Relaxed structures: EuSnF7

Films of EuSnF7 were cut with (001) or (100) faces. Each has the bulk's composition, and bare surfaces. The in-plane lattice was held at the bulk's, and all atoms relaxed.

EuSnF7 (P21), spin-polarized, relaxed in PBEsol:
{"group": "P2_1", "cell": {"a": 6.047, "b": 5.805, "c": 8.265, "beta": 102.72}, "sites": [["Eu", "2a", 0.1572, 0.4959, 0.1889], ["F", "2a", 0.0256, 0.7747, 0.0114], ["F", "2a", 0.071, 0.7265, 0.7039], ["F", "2a", 0.0942, 0.2313, 0.7041], ["F", "2a", 0.2739, 0.4946, 0.4821], ["F", "2a", 0.3639, 0.4883, 0.9691], ["F", "2a", 0.4416, 0.7614, 0.2625], ["F", "2a", 0.4493, 0.2317, 0.2571], ["Sn", "2a", 0.3121, 0.4911, 0.7248]]}

EuSnF7 (P21), spin-polarized, relaxed in r2SCAN:
{"group": "P2_1", "cell": {"a": 6.1, "b": 5.722, "c": 8.241, "beta": 102.57}, "sites": [["Eu", "2a", 0.1564, 0.4976, 0.1889], ["F", "2a", 0.0499, 0.8113, 0.0265], ["F", "2a", 0.0657, 0.7147, 0.7103], ["F", "2a", 0.1023, 0.2194, 0.7042], ["F", "2a", 0.2675, 0.4963, 0.4824], ["F", "2a", 0.3636, 0.4817, 0.9692], ["F", "2a", 0.4478, 0.7558, 0.2679], ["F", "2a", 0.4541, 0.2313, 0.2584], ["Sn", "2a", 0.3119, 0.4874, 0.7253]]}

The (001) surface of EuSnF7 (P21), 8.1 Å film, spin-polarized, relaxed in PBEsol:
18
Lattice="6.0468 0 0 0 5.8052 0 0 0 20.8814" pbc="T T F"
F 0.365 2.951 6.217
F 3.91 0.106 6.529
Eu 0.584 3.029 8.186
F 1.99 4.822 8.343
Sn 3.648 0.134 8.404
F 2.484 1.761 8.367
F 5.27 1.27 8.719
F 4.792 4.317 8.686
F 3.403 0.159 10.382
F 0.824 3.062 10.5
F 5.482 1.414 12.196
F 5.005 4.173 12.162
F 2.238 1.919 12.538
Sn 0.579 3.037 12.477
F 1.744 4.664 12.514
Eu 3.644 0.127 12.695
F 0.318 3.009 14.352
F 3.862 0.049 14.665

The (001) surface of EuSnF7 (P21), 8.1 Å film, spin-polarized, relaxed in r2SCAN:
18
Lattice="6.0941 0 0 0 5.7093 0 0 0 20.8814" pbc="T T F"
F 0.28 2.842 6.213
F 4.033 0.077 6.588
Eu 0.573 2.989 8.171
F 2.539 1.77 8.335
F 1.999 4.784 8.314
Sn 3.678 0.14 8.441
F 5.307 1.235 8.802
F 4.79 4.222 8.766
F 3.356 0.185 10.399
F 0.904 3.039 10.483
F 5.565 1.367 12.115
F 5.048 4.09 12.079
Sn 0.582 2.994 12.44
F 1.721 4.625 12.547
F 2.262 1.929 12.567
Eu 3.687 0.134 12.711
F 0.228 2.932 14.293
F 3.98 5.697 14.669

The (100) surface of EuSnF7 (P21), 11.8 Å film, spin-polarized, relaxed in PBEsol:
36
Lattice="5.8052 0 0 0 8.2655 0 0 0 24.4988" pbc="T T F"
F 4.322 1.268 6.257
F 1.646 6.189 6.79
F 4.465 5.639 7.043
Eu 2.902 1.369 7.664
F 2.651 3.607 7.785
Sn 2.894 5.608 8.124
F 3.045 7.599 8.602
F 0.971 1.543 8.811
F 4.155 1.7 9.465
F 1.448 5.46 9.52
F 4.082 5.206 9.714
F 5.704 7.713 10.09
Sn 5.801 1.356 10.563
F 0.049 3.302 10.763
Eu 5.735 5.634 11.232
F 1.729 1.181 11.496
F 4.032 6.817 12.078
F 4.69 1.122 12.155
F 1.787 4.482 12.344
F 1.13 7.052 12.421
F 4.631 4.422 13.003
Eu 2.832 8.235 13.267
F 2.952 2.302 13.736
Sn 2.898 4.248 13.935
F 2.802 6.156 14.409
F 1.179 0.397 14.785
F 4.351 0.143 14.979
F 1.253 3.904 15.034
F 3.874 4.061 15.688
F 0.142 6.27 15.896
Sn 5.796 8.262 16.375
F 5.554 1.997 16.714
Eu -0.001 4.235 16.835
F 1.562 8.23 17.456
F 4.549 7.68 17.708
F 1.419 4.336 18.241

The (100) surface of EuSnF7 (P21), 11.8 Å film, spin-polarized, relaxed in r2SCAN:
36
Lattice="5.7093 0 0 0 8.2383 0 0 0 24.4988" pbc="T T F"
F 4.418 1.186 6.404
F 1.752 6.371 6.768
F 4.469 5.628 7.128
Eu 2.837 1.27 7.64
F 2.605 3.591 7.691
Sn 2.848 5.565 8.126
F 3.013 7.518 8.738
F 0.926 1.553 8.81
F 1.33 5.375 9.417
F 4.029 1.684 9.503
F 3.946 5.081 9.737
F 5.621 7.667 10.07
Sn 5.684 1.329 10.555
F 0.032 3.259 10.814
Eu 5.618 5.594 11.228
F 1.719 1.16 11.455
F 3.84 6.755 12.014
F 4.634 1.059 12.178
F 1.779 4.526 12.321
F 0.985 7.069 12.485
F 4.574 4.425 13.043
Eu 2.764 8.23 13.27
F 2.887 2.327 13.685
Sn 2.83 4.256 13.944
F 2.767 6.157 14.428
F 1.092 0.504 14.761
F 1.174 3.902 14.995
F 4.185 0.21 15.082
F 3.781 4.032 15.689
F 0.159 6.306 15.761
Sn 5.703 0.02 16.372
F 5.46 1.994 16.808
Eu 5.692 4.315 16.859
F 1.615 8.195 17.371
F 4.606 7.452 17.731
F 1.563 4.4 18.094
